Relaxed structures: MgPtNiIn

A uniaxial stress strained MgPtNiIn along [111]. Positive strain is tensile. The atoms and the rest of the lattice relaxed, so that the only stress is the imposed one.

MgPtNiIn (F-43m), relaxed in vdW-DF3-opt2 (Quantum ESPRESSO):
{"group": "F-43m", "cell": {"a": 6.307}, "sites": [["In", "4b", 0, 0, 0.5], ["Mg", "4a", 0, 0, 0], ["Ni", "4d", 0.25, 0.25, 0.75], ["Pt", "4c", 0.25, 0.25, 0.25]]}

MgPtNiIn (F-43m), relaxed in optB88-vdW (SIESTA):
{"group": "F-43m", "cell": {"a": 6.385}, "sites": [["In", "4b", 0, 0, 0.5], ["Mg", "4a", 0, 0, 0], ["Ni", "4d", 0.25, 0.25, 0.75], ["Pt", "4c", 0.25, 0.25, 0.25]]}

MgPtNiIn (F-43m), -1% uniaxial strain along [111], relaxed in r2SCAN (VASP):
{"group": "R3m", "cell": {"a": 4.468, "c": 10.805}, "sites": [["In", "3a", 0, 0, 0.5005], ["Mg", "3a", 0, 0, 0.9996], ["Ni", "3a", 0, 0, 0.7505], ["Pt", "3a", 0, 0, 0.2494]]}

MgPtNiIn (F-43m), -1% uniaxial strain along [111], relaxed in PBEsol (Quantum ESPRESSO):
{"group": "R3m", "cell": {"a": 4.445, "c": 10.75}, "sites": [["In", "3a", 0, 0, 0.5005], ["Mg", "3a", 0, 0, 0.9996], ["Ni", "3a", 0, 0, 0.7504], ["Pt", "3a", 0, 0, 0.2495]]}

MgPtNiIn (F-43m), -1% uniaxial strain along [111], relaxed in vdW-DF3-opt2 (Quantum ESPRESSO):
{"group": "R3m", "cell": {"a": 4.472, "c": 10.814}, "sites": [["In", "3a", 0, 0, 0.4995], ["Mg", "3a", 0, 0, 0.0005], ["Ni", "3a", 0, 0, 0.2495], ["Pt", "3a", 0, 0, 0.7506]]}

MgPtNiIn (F-43m), -1% uniaxial strain along [111], relaxed in optB88-vdW (SIESTA):
{"group": "R3m", "cell": {"a": 4.528, "c": 10.949}, "sites": [["In", "3a", 0, 0, 0.4995], ["Mg", "3a", 0, 0, 0.0004], ["Ni", "3a", 0, 0, 0.2493], ["Pt", "3a", 0, 0, 0.7508]]}

MgPtNiIn (F-43m), +1% uniaxial strain along [111], relaxed in r2SCAN (VASP):
{"group": "R3m", "cell": {"a": 4.443, "c": 11.024}, "sites": [["In", "3a", 0, 0, 0.5005], ["Mg", "3a", 0, 0, 0.9996], ["Ni", "3a", 0, 0, 0.2506], ["Pt", "3a", 0, 0, 0.7493]]}

MgPtNiIn (F-43m), +1% uniaxial strain along [111], relaxed in PBEsol (Quantum ESPRESSO):
{"group": "R3m", "cell": {"a": 4.421, "c": 10.967}, "sites": [["In", "3a", 0, 0, 0.5005], ["Mg", "3a", 0, 0, 0.9996], ["Ni", "3a", 0, 0, 0.2505], ["Pt", "3a", 0, 0, 0.7494]]}

MgPtNiIn (F-43m), +1% uniaxial strain along [111], relaxed in vdW-DF3-opt2 (Quantum ESPRESSO):
{"group": "R3m", "cell": {"a": 4.447, "c": 11.033}, "sites": [["In", "3a", 0, 0, 0.4995], ["Mg", "3a", 0, 0, 0.0004], ["Ni", "3a", 0, 0, 0.7494], ["Pt", "3a", 0, 0, 0.2507]]}

MgPtNiIn (F-43m), +1% uniaxial strain along [111], relaxed in optB88-vdW (SIESTA):
{"group": "R3m", "cell": {"a": 4.502, "c": 11.171}, "sites": [["In", "3a", 0, 0, 0.5005], ["Mg", "3a", 0, 0, 0.9996], ["Ni", "3a", 0, 0, 0.2505], ["Pt", "3a", 0, 0, 0.7494]]}

MgPtNiIn (F-43m), +2% uniaxial strain along [111], relaxed in r2SCAN (VASP):
{"group": "R3m", "cell": {"a": 4.431, "c": 11.133}, "sites": [["In", "3a", 0, 0, 0.499], ["Mg", "3a", 0, 0, 0.0009], ["Ni", "3a", 0, 0, 0.7487], ["Pt", "3a", 0, 0, 0.2514]]}

MgPtNiIn (F-43m), +2% uniaxial strain along [111], relaxed in PBEsol (Quantum ESPRESSO):
{"group": "R3m", "cell": {"a": 4.409, "c": 11.076}, "sites": [["In", "3a", 0, 0, 0.499], ["Mg", "3a", 0, 0, 0.0009], ["Ni", "3a", 0, 0, 0.749], ["Pt", "3a", 0, 0, 0.2512]]}

MgPtNiIn (F-43m), +2% uniaxial strain along [111], relaxed in vdW-DF3-opt2 (Quantum ESPRESSO):
{"group": "R3m", "cell": {"a": 4.435, "c": 11.142}, "sites": [["In", "3a", 0, 0, 0.499], ["Mg", "3a", 0, 0, 0.0009], ["Ni", "3a", 0, 0, 0.7488], ["Pt", "3a", 0, 0, 0.2514]]}

MgPtNiIn (F-43m), +2% uniaxial strain along [111], relaxed in optB88-vdW (SIESTA):
{"group": "R3m", "cell": {"a": 4.489, "c": 11.281}, "sites": [["In", "3a", 0, 0, 0.499], ["Mg", "3a", 0, 0, 0.0007], ["Ni", "3a", 0, 0, 0.749], ["Pt", "3a", 0, 0, 0.2513]]}

MgPtNiIn (F-43m), +2% uniaxial strain along [111], other dimensions held, relaxed in r2SCAN (VASP):
{"group": "R3m", "cell": {"a": 4.456, "c": 11.133}, "sites": [["In", "3a", 0, 0, 0.4992], ["Mg", "3a", 0, 0, 0.0007], ["Ni", "3a", 0, 0, 0.7491], ["Pt", "3a", 0, 0, 0.2511]]}

MgPtNiIn (F-43m), +2% uniaxial strain along [111], other dimensions held, relaxed in PBEsol (Quantum ESPRESSO):
{"group": "R3m", "cell": {"a": 4.433, "c": 11.076}, "sites": [["In", "3a", 0, 0, 0.4992], ["Mg", "3a", 0, 0, 0.0006], ["Ni", "3a", 0, 0, 0.7493], ["Pt", "3a", 0, 0, 0.2509]]}

MgPtNiIn (F-43m), +2% uniaxial strain along [111], other dimensions held, relaxed in vdW-DF3-opt2 (Quantum ESPRESSO):
{"group": "R3m", "cell": {"a": 4.46, "c": 11.142}, "sites": [["In", "3a", 0, 0, 0.4992], ["Mg", "3a", 0, 0, 0.0007], ["Ni", "3a", 0, 0, 0.7491], ["Pt", "3a", 0, 0, 0.251]]}

MgPtNiIn (F-43m), +2% uniaxial strain along [111], other dimensions held, relaxed in optB88-vdW (SIESTA):
{"group": "R3m", "cell": {"a": 4.515, "c": 11.281}, "sites": [["In", "3a", 0, 0, 0.4992], ["Mg", "3a", 0, 0, 0.0006], ["Ni", "3a", 0, 0, 0.7492], ["Pt", "3a", 0, 0, 0.2511]]}
